Relaxed structures: MnTiVS4

Films of MnTiVS4 with (010) faces were cut to different thicknesses. Each has the bulk's composition, and bare surfaces. Indices refer to the conventional cell of the ordered crystal (Cm). The in-plane lattice was held at the bulk's, and all atoms relaxed.

MnTiVS4 (Cm), spin-polarized, relaxed in r2SCAN (doubtful):
{"group": "Cm", "cell": {"a": 12.857, "b": 3.526, "c": 6.267, "beta": 117.52}, "sites": [["Mn", "2a", 0.0107, 0, 0.9716], ["S", "2a", 0.107, 0, 0.7023], ["S", "2a", 0.1187, 0.5, 0.254], ["S", "2a", 0.3593, 0.5, 0.1368], ["S", "2a", 0.3717, 0, 0.6608], ["Ti", "2a", 0.4763, 0, 0.402], ["V", "2a", 0.2408, 0.5, 0.6883]]}

The (010) surface of MnTiVS4 (Cm), 4.9 Å film, spin-polarized, relaxed in PBEsol:
21
Lattice="11.0119 0.0009 0 -0.2857 5.81 0 0 0 16.2385" pbc="T T F"
S 9.463 2.04 5.314
S 6.408 3.963 5.991
S 1.39 4.817 6.238
S 4.403 0.344 6.587
Ti -0.012 3.049 6.67
V 8.081 2.788 6.827
Mn 5.552 2.151 6.986
S 7.307 1.101 8.119
S 1.079 1.615 8.119
S 3.862 3.072 8.119
S 9.44 4.088 8.119
Ti 5.582 4.821 8.119
V 2.824 5.029 8.119
Mn 0.247 5.271 8.119
Mn 5.552 2.151 9.252
V 8.081 2.788 9.411
Ti -0.012 3.049 9.569
S 4.403 0.344 9.651
S 1.39 4.817 10
S 6.408 3.963 10.247
S 9.463 2.04 10.924

The (010) surface of MnTiVS4 (Cm), 4.9 Å film, spin-polarized, relaxed in r2SCAN (doubtful):
21
Lattice="11.4047 0.1045 0 -0.2412 6.2601 0 0 0 16.2385" pbc="T T F"
S 10.048 2.151 5.354
S 6.936 4.292 6.116
S 1.234 5.081 6.276
S 4.644 0.309 6.393
Mn 5.504 2.466 6.558
Ti 0.066 3.174 6.745
V 8.552 2.891 6.807
S 7.465 1.379 8.119
S 1.391 1.765 8.119
S 4.097 3.675 8.119
S 9.727 4.358 8.119
Ti 5.642 5.484 8.119
V 2.848 5.844 8.119
Mn -0.031 5.952 8.119
V 8.552 2.891 9.431
Ti 0.066 3.174 9.493
Mn 5.504 2.466 9.681
S 4.644 0.309 9.846
S 1.234 5.081 9.962
S 6.936 4.292 10.122
S 10.048 2.151 10.884

The (010) surface of MnTiVS4 (Cm), 6.5 Å film, spin-polarized, relaxed in PBEsol (doubtful):
28
Lattice="11.0119 0.0009 0 -0.2857 5.81 0 0 0 17.8578" pbc="T T F"
S 6.613 3.792 5.661
S 9.891 1.415 5.94
S 1.183 4.773 6.35
S 4.196 0.566 6.391
V 8.16 2.595 6.783
Mn 5.457 2.309 6.964
Ti 0.105 2.954 7.221
Ti 5.662 5.161 7.313
Mn 10.827 0.014 7.586
S 7.083 1.223 8.12
S 9.253 4.012 8.054
S 4.115 3.611 8.182
V 2.651 5.424 8.213
S 1.398 1.448 8.355
S 6.761 4.354 9.502
V 8.3 2.519 9.644
S 9.764 0.707 9.676
S 1.434 4.127 9.738
S 3.89 1.107 9.804
Mn 5.178 2.919 10.272
Ti 0.299 2.255 10.544
Ti 5.754 0.049 10.637
Mn -0.192 5.213 10.894
V 2.511 5.499 11.075
S 6.832 1.868 11.508
S 9.559 3.472 11.466
S 4.243 4.319 11.918
S 1.25 0.887 12.197

The (010) surface of MnTiVS4 (Cm), 6.5 Å film, spin-polarized, relaxed in r2SCAN (doubtful):
28
Lattice="11.4047 0.1045 0 -0.2412 6.2601 0 0 0 17.8578" pbc="T T F"
S 10.417 1.751 5.58
S 6.825 4.353 5.813
S 4.472 0.506 6.218
S 1.203 4.982 6.169
V 8.56 2.909 6.498
Mn 5.438 2.571 6.751
Ti 0.204 3.091 6.922
Mn 11.125 0.136 7.366
Ti 5.827 5.64 7.493
V 2.716 5.846 7.95
S 7.316 1.539 7.964
S 9.823 4.089 8.093
S 1.499 1.679 8.163
S 4.27 3.989 8.245
S 10.093 0.911 9.613
S 7.081 4.862 9.695
S 4.241 0.906 9.765
V 8.539 2.769 9.908
S 1.493 4.617 9.894
Ti 0.245 2.457 10.364
Mn 5.302 3.213 10.491
Ti 5.786 6.273 10.936
Mn 11.02 5.754 11.107
V 2.737 5.987 11.36
S 10.053 3.688 11.64
S 7.026 1.904 11.689
S 1.244 1.171 12.045
S 4.594 4.828 12.278

The (010) surface of MnTiVS4 (Cm), 8.1 Å film, spin-polarized, relaxed in r2SCAN (doubtful):
35
Lattice="11.4047 0.1045 0 -0.2412 6.2601 0 0 0 19.477" pbc="T T F"
S 10.247 1.714 5.638
S 7.062 4.372 5.986
S 4.567 0.498 6.248
S 1.163 5.123 6.159
Mn 5.547 2.618 6.557
V 8.539 2.838 6.72
Ti 0.2 3.132 6.746
Mn 11.196 0.186 7.576
Ti 5.686 5.561 7.755
S 4.051 3.836 7.887
S 1.573 1.813 8.018
V 2.732 5.931 7.995
S 7.283 1.555 8.063
S 9.911 4.077 8.113
S 4.569 0.488 9.739
S 10.148 0.969 9.739
Ti 0.164 2.848 9.739
Mn 5.272 2.847 9.739
V 8.547 2.767 9.739
S 6.961 4.69 9.739
S 1.277 4.988 9.739
S 7.283 1.555 11.414
S 9.911 4.077 11.364
S 1.573 1.813 11.459
V 2.732 5.931 11.482
S 4.051 3.836 11.59
Ti 5.686 5.561 11.722
Mn 11.196 0.186 11.901
Ti 0.2 3.132 12.731
V 8.539 2.838 12.757
Mn 5.547 2.618 12.92
S 4.567 0.498 13.229
S 1.163 5.123 13.318
S 7.062 4.372 13.491
S 10.247 1.714 13.839
